Relaxed structures: B2CTe

Sheets with different numbers of (0001) layers were taken from layered B2CTe, stacked as in the bulk. Indices refer to the conventional cell of the ordered crystal (P3m1). Each sheet stands free in vacuum, and its atoms and in-plane lattice relaxed.

B2CTe (P3m1), relaxed in rev-vdW-DF2 (Quantum ESPRESSO):
{"group": "P3m1", "cell": {"a": 3.098, "c": 6.166}, "sites": [["B", "1b", "1/3", "2/3", 0.2695], ["B", "1c", "2/3", "1/3", 0.9827], ["C", "1b", "1/3", "2/3", 0.0103], ["Te", "1c", "2/3", "1/3", 0.4875]]}

A sheet of B2CTe (P3m1), 1 layer, relaxed in rev-vdW-DF2 (Quantum ESPRESSO) (doubtful: differences from other cells or methods may come from unequal k-meshes, smearings or other settings):
4
Lattice="3.0766 0 0 -1.5383 2.6644 0 0 0 16.1008" pbc="T T F"
B 0 1.776 6.503
C 1.538 0.888 6.645
B 1.538 0.888 8.235
Te 0 1.776 9.621

A sheet of B2CTe (P3m1), 2 layers, relaxed in rev-vdW-DF2 (Quantum ESPRESSO) (doubtful: differences from other cells or methods may come from unequal k-meshes, smearings or other settings):
8
Lattice="3.078 0 0 -1.539 2.6656 0 0 0 22.2186" pbc="T T F"
B 0 1.777 6.439
C 1.539 0.889 6.58
B 1.539 0.889 8.169
Te 0 1.777 9.557
B 0 1.777 12.67
C 1.539 0.889 12.831
B 1.539 0.889 14.423
Te 0 1.777 15.808

A sheet of B2CTe (P3m1), 3 layers, relaxed in rev-vdW-DF2 (Quantum ESPRESSO) (doubtful: differences from other cells or methods may come from unequal k-meshes, smearings or other settings):
12
Lattice="3.0791 0 0 -1.5395 2.6665 0 0 0 28.3364" pbc="T T F"
B 0 1.778 6.375
C 1.54 0.889 6.515
B 1.54 0.889 8.105
Te 0 1.778 9.493
B 0 1.778 12.605
C 1.54 0.889 12.765
B 1.54 0.889 14.356
Te 0 1.778 15.742
B 0 1.778 18.855
C 1.54 0.889 19.014
B 1.54 0.889 20.607
Te 0 1.778 21.991

A sheet of B2CTe (P3m1), 5 layers, relaxed in rev-vdW-DF2 (Quantum ESPRESSO) (doubtful: differences from other cells or methods may come from unequal k-meshes, smearings or other settings):
20
Lattice="3.0795 0 0 -1.5397 2.6669 0 0 0 40.5719" pbc="T T F"
B 0 1.778 6.219
C 1.54 0.889 6.36
B 1.54 0.889 7.949
Te 0 1.778 9.337
B 0 1.778 12.454
C 1.54 0.889 12.615
B 1.54 0.889 14.206
Te 0 1.778 15.591
B 0 1.778 18.719
C 1.54 0.889 18.879
B 1.54 0.889 20.47
Te 0 1.778 21.855
B 0 1.778 24.989
C 1.54 0.889 25.148
B 1.54 0.889 26.739
Te 0 1.778 28.125
B 0 1.778 31.256
C 1.54 0.889 31.415
B 1.54 0.889 33.008
Te 0 1.778 34.392
